Relaxed structures: KCl

Films of KCl with (110) faces were cut to different thicknesses. Each has the bulk's composition, and bare surfaces. The in-plane lattice was held at the bulk's, and all atoms relaxed.

KCl (Pm-3m), relaxed in r2SCAN (VASP):
{"group": "Pm-3m", "cell": {"a": 3.768}, "sites": [["Cl", "1b", 0.5, 0.5, 0.5], ["K", "1a", 0, 0, 0]]}

The (110) surface of KCl (Pm-3m), 7.9 Å film, relaxed in r2SCAN (VASP):
6
Lattice="3.768 0 0 0 5.3288 0 0 0 18.289" pbc="T T F"
Cl 1.884 0 6.475
K 0 2.664 6.541
K 0 0 9.144
Cl 1.884 2.664 9.144
K 0 2.664 11.748
Cl 1.884 0 11.814

The (110) surface of KCl (Pm-3m), 7.9 Å film, relaxed in PBEsol (GPAW):
6
Lattice="3.7224 0 0 0 5.2643 0 0 0 18.289" pbc="T T F"
Cl 1.861 0 6.497
K 0 2.632 6.561
K 0 0 9.144
Cl 1.861 2.632 9.144
K 0 2.632 11.728
Cl 1.861 0 11.791

The (110) surface of KCl (Pm-3m), 10.6 Å film, relaxed in r2SCAN (VASP):
8
Lattice="3.768 0 0 0 5.3288 0 0 0 20.9335" pbc="T T F"
Cl 1.884 0 6.459
K 0 2.664 6.533
K 0 0 9.111
Cl 1.884 2.664 9.137
Cl 1.884 0 11.797
K 0 2.664 11.823
K 0 0 14.401
Cl 1.884 2.664 14.475

The (110) surface of KCl (Pm-3m), 10.6 Å film, relaxed in PBEsol (GPAW):
8
Lattice="3.7224 0 0 0 5.2643 0 0 0 20.9335" pbc="T T F"
Cl 1.861 0 6.491
K 0 2.632 6.563
K 0 0 9.12
Cl 1.861 2.632 9.144
Cl 1.861 0 11.789
K 0 2.632 11.814
K 0 0 14.371
Cl 1.861 2.632 14.443

The (110) surface of KCl (Pm-3m), 13.2 Å film, relaxed in r2SCAN (VASP):
10
Lattice="3.768 0 0 0 5.3288 0 0 0 23.578" pbc="T T F"
Cl 1.884 0 6.445
K 0 2.664 6.517
K 0 0 9.101
Cl 1.884 2.664 9.12
Cl 1.884 0 11.789
K 0 2.664 11.789
K 0 0 14.477
Cl 1.884 2.664 14.458
Cl 1.884 0 17.133
K 0 2.664 17.061

The (110) surface of KCl (Pm-3m), 13.2 Å film, relaxed in PBEsol (GPAW):
10
Lattice="3.7224 0 0 0 5.2643 0 0 0 23.578" pbc="T T F"
Cl 1.861 0 6.488
K 0 2.632 6.558
K 0 0 9.12
Cl 1.861 2.632 9.139
Cl 1.861 0 11.789
K 0 2.632 11.789
Cl 1.861 2.632 14.439
K 0 0 14.457
K 0 2.632 17.02
Cl 1.861 0 17.09

The (110) surface of KCl (Pm-3m), 15.9 Å film, relaxed in r2SCAN (VASP):
12
Lattice="3.768 0 0 0 5.3288 0 0 0 26.2224" pbc="T T F"
Cl 1.884 0 6.434
K 0 2.664 6.507
K 0 0 9.089
Cl 1.884 2.664 9.11
Cl 1.884 0 11.774
K 0 2.664 11.781
K 0 0 14.441
Cl 1.884 2.664 14.448
Cl 1.884 0 17.112
K 0 2.664 17.133
K 0 0 19.715
Cl 1.884 2.664 19.789

The (110) surface of KCl (Pm-3m), 15.9 Å film, relaxed in PBEsol (GPAW):
12
Lattice="3.7224 0 0 0 5.2643 0 0 0 26.2224" pbc="T T F"
Cl 1.861 0 6.488
K 0 2.632 6.558
K 0 0 9.118
Cl 1.861 2.632 9.138
Cl 1.861 0 11.784
K 0 2.632 11.79
K 0 0 14.432
Cl 1.861 2.632 14.438
Cl 1.861 0 17.085
K 0 2.632 17.105
K 0 0 19.665
Cl 1.861 2.632 19.735
